Crystal record: La2Ni4ZnGa3 (P-4m2)

The starting structure is a calculated one from the Alexandria database (agm004530800).

We optimised the atoms and lattice with plane-wave r2SCAN in VASP, keeping the symmetry. For comparison we relaxed it with PBEsol (VASP) and the machine-learned potential MACE-MPA-0.

Computing times, on virtual CPUs of a shared Intel Xeon server
Method | k-points | One run
r2SCAN (VASP) | 7×7×3 | 5 min on 2 CPUs
PBEsol (VASP) | 7×7×3 | 3 min on 1 CPU
SCAN+rVV10 (VASP) | 7×7×3 | 6.7 min on 2 CPUs
TPSS (VASP) | 7×7×3 | 47 min on 2 CPUs
MACE-MPA-0 | n/a | under 1 s on 1 CPU
One run is the wall time to compute the 10-atom cell from scratch, at fixed geometry with those k-points, plus any analysis of its bands, orbitals and charges, which differs between methods.

A machine-learned potential finds that this structure, once disturbed, distorts and gains at least 6 meV per atom. The properties listed below are for a state with no moment on Ni. The density of states is a broadened average over interpolated bands, and can be 20% or more from the value at the Fermi level itself. The k-mesh alone can make changes of about 3% in the density of states, so its trend here is hardly resolved.

The crystal is tetragonal, P-4m2 (No. 115), with a = 4.227 Å, c = 9.666 Å. Its sites are Ni 1a (0, 0, 0), 1b (1/2, 1/2, 0), 2g (1/2, 0, 0.370); Zn 1c (1/2, 1/2, 1/2); Ga 1d (0, 0, 1/2), 2g (1/2, 0, 0.118); La 2g (0, 1/2, 0.244).

Method | Formation energy (eV/atom) | Volume per atom (Å³) | Density of states at E_F (states/eV per atom)
r2SCAN | −0.521 | 17.27 | 0.77
PBEsol | −0.511 | 16.86 | 0.78
MACE-MPA-0 | −0.515 | 17.80 | n/a

It has no band gap in r2SCAN.

At 0 K, MACE-MPA-0 finds almost no stiffness against one strain.